Relaxed structures: SrPbNb2O6

Biaxial strain was applied to SrPbNb2O6 in the (001) plane. Positive strain is tensile. The atoms and the rest of the lattice relaxed, so that the only stress is the imposed one.

SrPbNb2O6 (P4/mmm), +1% biaxial strain in the (001) plane, relaxed in PBE (Quantum ESPRESSO):
{"group": "P4/mmm", "cell": {"a": 4.109, "c": 8.114}, "sites": [["Nb", "2h", 0.5, 0.5, 0.2523], ["O", "1c", 0.5, 0.5, 0], ["O", "1d", 0.5, 0.5, 0.5], ["O", "4i", 0, 0.5, 0.2563], ["Pb", "1a", 0, 0, 0], ["Sr", "1b", 0, 0, 0.5]]}

SrPbNb2O6 (P4/mmm), +2% biaxial strain in the (001) plane, relaxed in PBE (Quantum ESPRESSO):
{"group": "P4/mmm", "cell": {"a": 4.15, "c": 8.066}, "sites": [["Nb", "2h", 0.5, 0.5, 0.2518], ["O", "1c", 0.5, 0.5, 0], ["O", "1d", 0.5, 0.5, 0.5], ["O", "4i", 0, 0.5, 0.2556], ["Pb", "1a", 0, 0, 0], ["Sr", "1b", 0, 0, 0.5]]}

SrPbNb2O6 (P4/mmm), +3% biaxial strain in the (001) plane, relaxed in PBE (Quantum ESPRESSO):
{"group": "P4/mmm", "cell": {"a": 4.19, "c": 8.024}, "sites": [["Nb", "2h", 0.5, 0.5, 0.2514], ["O", "1c", 0.5, 0.5, 0], ["O", "1d", 0.5, 0.5, 0.5], ["O", "4i", 0, 0.5, 0.2551], ["Pb", "1a", 0, 0, 0], ["Sr", "1b", 0, 0, 0.5]]}

SrPbNb2O6 (P4/mmm), +3% biaxial strain in the (001) plane, other dimensions held, relaxed in PBE (Quantum ESPRESSO):
{"group": "P4/mmm", "cell": {"a": 4.19, "c": 8.166}, "sites": [["Nb", "2h", 0.5, 0.5, 0.252], ["O", "1c", 0.5, 0.5, 0], ["O", "1d", 0.5, 0.5, 0.5], ["O", "4i", 0, 0.5, 0.2557], ["Pb", "1a", 0, 0, 0], ["Sr", "1b", 0, 0, 0.5]]}
